Hexagonal UPdAl from first principles

UPdAl was built from UPdGa (P-62m) by replacing Ga by Al.

Method
Our DFT code relaxed the cell in PBEsol, with our DFT code's soft PAW datasets, plane waves to 420 eV, Gaussian smearing of 0.1 eV. That geometry also served for optB88-vdW+SOC (VASP).

Computing times, on virtual CPUs of a shared AMD EPYC server
Method | k-points | One run
PBEsol (our DFT code) | 6×6×8 | 2.4 min on 2 CPUs
optB88-vdW+SOC (VASP) | 6×6×8 | not given
r2SCAN (VASP) | 6×6×8 | not given
One run is the wall time to compute the 9-atom cell from scratch, at fixed geometry with those k-points, plus any analysis of its bands, orbitals and charges, which differs between methods.

In compounds of U, Np and Pu the orbital moment opposes the spin and is usually the larger, so a spin moment doesn't compare with a measured moment. Several 5f metals to which DFT gives moments, such as δ-Pu and UAl2, really have no magnetic order. Spin-orbit coupling is strong in a 5f shell, and a method leaves it out unless its name or settings say otherwise. PBEsol: Without a Hubbard U, the 5f levels lie too near the Fermi level, and PBEsol's volumes for magnetic 5f compounds are typically 4 to 5% below the measured ones. optB88-vdW+SOC: Without a Hubbard U, the 5f levels lie too near the Fermi level. Bulk UPdAl was computed with parallel spins. At its relaxed geometry under PBEsol, the lower of two antiparallel starts ends within 15 meV per magnetic atom, so the true order is left open.

Properties
Property | PBEsol | optB88-vdW+SOC
Formation energy (eV/atom) | −0.277 | n/a
Spin moment per atom (μB) | 0.70 | 0.61
Volume per atom (Å³) | 18.67 | n/a

It has no band gap in PBEsol, and the states at the Fermi level are mainly U f. The machine-learned potential SevenNet-0 disagrees on the formation energy, giving −0.411 eV/atom. r2SCAN in our DFT code has no result, as it didn't converge within the allowed steps.

Stability
At 0 K, the machine-learned potential SevenNet-0 finds it unstable, with imaginary vibration in a supercell of 72 atoms (down to 60i cm⁻¹).

Structure
The crystal is hexagonal (P-62m). Its primitive cell in POSCAR format:
UPdAl
1.0
3.3841 5.8614 0
-6.7682 0 0
0 0 4.2347
Al Pd U
3 3 3
Direct
0.7647 0.7647 0
0.2353 0 0
0 0.2353 0
0.6667 0.3333 0
0.3333 0.6667 0
0 0 0.5
0.431 0.431 0.5
0.569 0 0.5
0 0.569 0.5